Crystal record: Cd4ZnSe5 (Imm2)

Cd4ZnSe5 was derived from Cd4ZnTe5 (Imm2; itself made from CdTe by substitution) by replacing Te by Se.

Structure relaxed by PBE in our DFT code. Also run on that structure: the hybrid HSE06@PBE (GPAW). Relaxed separately: the machine-learned potential PET-MAD-S 1.6 and r2SCAN (our DFT code).

Computing times, on virtual CPUs of a shared Intel Xeon (Granite Rapids) server
Method | k-points | One run
PBE (our DFT code) | 6×6×6 | 5.2 min on 1 CPU
r2SCAN (our DFT code) | 6×6×6 | 2.6 min on 2 CPUs
HSE06@PBE (GPAW) | 3×3×3 | not given
PET-MAD-S 1.6 | n/a | under 1 s on 1 CPU
One run is the wall time to compute the 10-atom cell from scratch, at fixed geometry with those k-points, plus any analysis of its bands, orbitals and charges, which differs between methods.

Orthorhombic, Imm2 (No. 44), with a = 4.305 Å, b = 21.599 Å, c = 6.107 Å
Zn 2b (1/2, 0, 0.497)
Cd 4d (0, 0.3027, 0.001), 4d (0, 0.0957, 0.998)
Se 4d (0, 0.1995, 0.759), 4d (0, 0.4063, 0.759), 2a (0, 0, 0.717)

Zn has 4 Se at 2.49 to 2.54 Å; Cd has 4 Se at 2.67 to 2.69 Å.

At 0 K, PBE finds no imaginary vibration at the zone centre.

Property | Method and value
Band gap (eV) | PBE gives 0.55, HSE06@PBE gives 1.35, r2SCAN gives 1.11
Formation energy (eV/atom) | PBE gives −0.639, PET-MAD-S 1.6 gives −0.779, r2SCAN gives −0.772
Volume per atom (Å³) | PBE gives 28.39, PET-MAD-S 1.6 gives 27.50, r2SCAN gives 27.51
Bulk modulus (GPa) | PBE gives 47, PET-MAD-S 1.6 gives 50
Harmonic-mean electron mass (m_e) | PBE gives 0.058, r2SCAN gives 0.099
Harmonic-mean hole mass (m_e) | PBE gives 0.16, r2SCAN gives 0.25

In PBE the gap is direct; the valence edge is mainly Se p; the conduction edge is mainly Cd s and Se s.

A sample of this composition has been made, with a cell that fits P63mc (Kissinger et al., 2011).